Relaxed structures: PdSeS

Shear strain was applied to PdSeS between [010] and [100]. The strain is the decrease of the right angle between them, in hundredths of a radian. Indices refer to the conventional cell of the ordered crystal (P21/c). Only the atoms relaxed in the strained cells.

PdSeS (P21/c), +0.75% shear strain between [010] and [100], relaxed in PBEsol (VASP):
{"group": "P-1", "cell": {"a": 5.588, "b": 5.676, "c": 7.604, "alpha": 89.57, "beta": 90.0, "gamma": 89.39}, "sites": [["Pd", "1a", 0, 0, 0], ["Pd", "1e", 0.5, 0.5, 0], ["Pd", "1f", 0.5, 0, 0.5], ["Pd", "1g", 0, 0.5, 0.5], ["S", "2i", 0.1092, 0.1133, 0.5742], ["S", "2i", 0.3909, 0.8853, 0.0743], ["Se", "2i", 0.1073, 0.3852, 0.1057], ["Se", "2i", 0.3926, 0.6127, 0.6058]]}

PdSeS (P21/c), +1.5% shear strain between [010] and [100], relaxed in PBEsol (VASP):
{"group": "P-1", "cell": {"a": 5.588, "b": 5.676, "c": 7.605, "alpha": 89.14, "beta": 89.99, "gamma": 89.39}, "sites": [["Pd", "1a", 0, 0, 0], ["Pd", "1e", 0.5, 0.5, 0], ["Pd", "1f", 0.5, 0, 0.5], ["Pd", "1g", 0, 0.5, 0.5], ["S", "2i", 0.1092, 0.1126, 0.5742], ["S", "2i", 0.3909, 0.8846, 0.0743], ["Se", "2i", 0.1073, 0.3842, 0.1057], ["Se", "2i", 0.3925, 0.6116, 0.6058]]}

PdSeS (P21/c), +2.25% shear strain between [010] and [100], relaxed in PBEsol (VASP) (doubtful):
{"group": "P-1", "cell": {"a": 5.588, "b": 5.676, "c": 7.605, "alpha": 88.71, "beta": 89.99, "gamma": 89.39}, "sites": [["Pd", "1a", 0, 0, 0], ["Pd", "1e", 0.5, 0.5, 0], ["Pd", "1f", 0.5, 0, 0.5], ["Pd", "1g", 0, 0.5, 0.5], ["S", "2i", 0.1092, 0.1119, 0.5742], ["S", "2i", 0.3909, 0.8839, 0.0743], ["Se", "2i", 0.1072, 0.3831, 0.1056], ["Se", "2i", 0.3925, 0.6106, 0.6058]]}
